Relaxed structures: MgNi2Ga

The outermost plane of Ga on both faces of a (110) film of MgNi2Ga was replaced by Al, In or Sn. The film has 16 atoms in its cell. They relaxed, at the in-plane lattice that an earlier step gave it.

A (110) film of MgNi2Ga, about 8 Å thick, relaxed in PBEsol (our DFT code):
16
Lattice="5.9911 0 0 0 4.1293 0 0 0 19.194" pbc="T T F"
Mg 0 2.065 6.291
Ga 2.996 2.065 6.319
Ni 1.759 0 6.7
Ni 4.233 0 6.7
Ni 1.628 2.065 8.483
Ni 4.363 2.065 8.483
Mg 0 0 8.561
Ga 2.996 0 8.702
Ga 2.996 2.065 10.492
Mg 0 2.065 10.633
Ni 1.628 0 10.711
Ni 4.363 0 10.711
Ni 1.759 2.065 12.494
Ni 4.233 2.065 12.494
Mg 0 0 12.903
Ga 2.996 0 12.875

A (110) film of MgNi2Ga, about 8 Å thick, relaxed in r2SCAN (our DFT code):
16
Lattice="5.9911 0 0 0 4.1293 0 0 0 19.194" pbc="T T F"
Mg 0 2.065 6.282
Ga 2.996 2.065 6.304
Ni 1.758 0 6.691
Ni 4.233 0 6.691
Ni 1.622 2.065 8.489
Ni 4.369 2.065 8.489
Mg 0 0 8.553
Ga 2.996 0 8.695
Ga 2.996 2.065 10.499
Mg 0 2.065 10.641
Ni 1.622 0 10.705
Ni 4.369 0 10.705
Ni 1.758 2.065 12.502
Ni 4.233 2.065 12.502
Mg 0 0 12.912
Ga 2.996 0 12.889

A (110) film of MgNi2Ga, about 8 Å thick, relaxed in LDA (SIESTA):
16
Lattice="5.9911 0 0 0 4.1293 0 0 0 19.194" pbc="T T F"
Mg 0 2.065 6.356
Ga 2.996 2.065 6.37
Ni 1.761 0 6.76
Ni 4.23 0 6.76
Ni 1.612 2.065 8.498
Ni 4.379 2.065 8.498
Mg 0 0 8.575
Ga 2.996 0 8.727
Ga 2.996 2.065 10.467
Mg 0 2.065 10.619
Ni 1.612 0 10.696
Ni 4.379 0 10.696
Ni 1.761 2.065 12.434
Ni 4.23 2.065 12.434
Mg 0 0 12.838
Ga 2.996 0 12.824

A (110) film of MgNi2Ga, about 8 Å thick, with Al for the outermost Ga, relaxed in PBEsol (our DFT code):
16
Lattice="5.9911 0 0 0 4.1293 0 0 0 19.6122" pbc="T T F"
Mg 0 2.065 6.491
Al 2.996 2.065 6.586
Ni 1.74 0 6.904
Ni 4.251 0 6.904
Ni 1.624 2.065 8.708
Ni 4.367 2.065 8.708
Mg 0 0 8.77
Ga 2.996 0 8.892
Ga 2.996 2.065 10.721
Mg 0 2.065 10.842
Ni 1.624 0 10.904
Ni 4.367 0 10.904
Ni 1.74 2.065 12.708
Ni 4.251 2.065 12.708
Al 2.996 0 13.026
Mg 0 0 13.122

A (110) film of MgNi2Ga, about 8 Å thick, with Al for the outermost Ga, relaxed in r2SCAN (our DFT code):
16
Lattice="5.9911 0 0 0 4.1293 0 0 0 19.6122" pbc="T T F"
Mg 0 2.065 6.48
Al 2.996 2.065 6.579
Ni 1.74 0 6.894
Ni 4.252 0 6.894
Ni 1.619 2.065 8.713
Ni 4.372 2.065 8.713
Mg 0 0 8.761
Ga 2.996 0 8.883
Ga 2.996 2.065 10.729
Ni 1.619 0 10.899
Ni 4.372 0 10.899
Mg 0 2.065 10.851
Ni 1.74 2.065 12.719
Ni 4.252 2.065 12.719
Al 2.996 0 13.033
Mg 0 0 13.132

A (110) film of MgNi2Ga, about 8 Å thick, with Al for the outermost Ga, relaxed in LDA (SIESTA):
16
Lattice="5.9911 0 0 0 4.1293 0 0 0 19.6122" pbc="T T F"
Mg 0 2.065 6.56
Al 2.996 2.065 6.641
Ni 1.747 0 6.965
Ni 4.245 0 6.965
Ni 1.607 2.065 8.718
Ni 4.384 2.065 8.718
Mg 0 0 8.785
Ga 2.996 0 8.925
Ga 2.996 2.065 10.688
Mg 0 2.065 10.827
Ni 1.607 0 10.894
Ni 4.384 0 10.894
Ni 1.747 2.065 12.647
Ni 4.245 2.065 12.647
Al 2.996 0 12.971
Mg 0 0 13.052

A (110) film of MgNi2Ga, about 8 Å thick, with In for the outermost Ga, relaxed in PBEsol (our DFT code):
16
Lattice="5.9911 0 0 0 4.1293 0 0 0 19.6122" pbc="T T F"
In 2.996 2.065 6.211
Mg 0 2.065 6.506
Ni 1.683 0 6.926
Ni 4.308 0 6.926
Ni 1.639 2.065 8.696
Ni 4.352 2.065 8.696
Mg 0 0 8.803
Ga 2.996 0 8.885
Ga 2.996 2.065 10.727
Mg 0 2.065 10.809
Ni 1.639 0 10.916
Ni 4.352 0 10.916
Ni 1.683 2.065 12.686
Ni 4.308 2.065 12.686
Mg 0 0 13.106
In 2.996 0 13.401

A (110) film of MgNi2Ga, about 8 Å thick, with In for the outermost Ga, relaxed in r2SCAN (our DFT code):
16
Lattice="5.9911 0 0 0 4.1293 0 0 0 19.6122" pbc="T T F"
In 2.996 2.065 6.18
Mg 0 2.065 6.5
Ni 1.683 0 6.914
Ni 4.308 0 6.914
Ni 1.633 2.065 8.706
Ni 4.358 2.065 8.706
Mg 0 0 8.793
Ga 2.996 0 8.876
Ga 2.996 2.065 10.737
Mg 0 2.065 10.819
Ni 1.633 0 10.906
Ni 4.358 0 10.906
Ni 1.683 2.065 12.698
Ni 4.308 2.065 12.698
Mg 0 0 13.112
In 2.996 0 13.433

A (110) film of MgNi2Ga, about 8 Å thick, with In for the outermost Ga, relaxed in LDA (SIESTA):
16
Lattice="5.9911 0 0 0 4.1293 0 0 0 19.6122" pbc="T T F"
In 2.996 2.065 6.293
Mg 0 2.065 6.577
Ni 1.675 0 6.988
Ni 4.316 0 6.988
Ni 1.622 2.065 8.727
Ni 4.37 2.065 8.727
Mg 0 0 8.819
Ga 2.996 0 8.902
Ga 2.996 2.065 10.71
Mg 0 2.065 10.793
Ni 1.622 0 10.885
Ni 4.37 0 10.885
Ni 1.675 2.065 12.624
Ni 4.316 2.065 12.624
Mg 0 0 13.035
In 2.996 0 13.319

A (110) film of MgNi2Ga, about 8 Å thick, with Sn for the outermost Ga, relaxed in PBEsol (our DFT code):
16
Lattice="5.9911 0 0 0 4.1293 0 0 0 19.6122" pbc="T T F"
Sn 2.996 2.065 6.228
Mg 0 2.065 6.513
Ni 1.691 0 6.922
Ni 4.3 0 6.922
Ni 1.657 2.065 8.653
Ni 4.334 2.065 8.653
Mg 0 0 8.807
Ga 2.996 0 8.907
Ga 2.996 2.065 10.706
Mg 0 2.065 10.806
Ni 1.657 0 10.959
Ni 4.334 0 10.959
Ni 1.691 2.065 12.69
Ni 4.3 2.065 12.69
Mg 0 0 13.099
Sn 2.996 0 13.384

A (110) film of MgNi2Ga, about 8 Å thick, with Sn for the outermost Ga, relaxed in r2SCAN (our DFT code):
16
Lattice="5.9911 0 0 0 4.1293 0 0 0 19.6122" pbc="T T F"
Sn 2.996 2.065 6.207
Mg 0 2.065 6.509
Ni 1.693 0 6.917
Ni 4.298 0 6.917
Ni 1.651 2.065 8.657
Ni 4.34 2.065 8.657
Mg 0 0 8.8
Ga 2.996 0 8.904
Ga 2.996 2.065 10.708
Mg 0 2.065 10.813
Ni 1.651 0 10.955
Ni 4.34 0 10.955
Ni 1.693 2.065 12.695
Ni 4.298 2.065 12.695
Mg 0 0 13.103
Sn 2.996 0 13.406

A (110) film of MgNi2Ga, about 8 Å thick, with Sn for the outermost Ga, relaxed in LDA (SIESTA):
16
Lattice="5.9911 0 0 0 4.1293 0 0 0 19.6122" pbc="T T F"
Sn 2.996 2.065 6.282
Mg 0 2.065 6.589
Ni 1.686 0 6.983
Ni 4.305 0 6.983
Ni 1.644 2.065 8.686
Ni 4.347 2.065 8.686
Mg 0 0 8.822
Ga 2.996 0 8.92
Ga 2.996 2.065 10.692
Mg 0 2.065 10.79
Ni 1.644 0 10.926
Ni 4.347 0 10.926
Ni 1.686 2.065 12.629
Ni 4.305 2.065 12.629
Mg 0 0 13.023
Sn 2.996 0 13.33
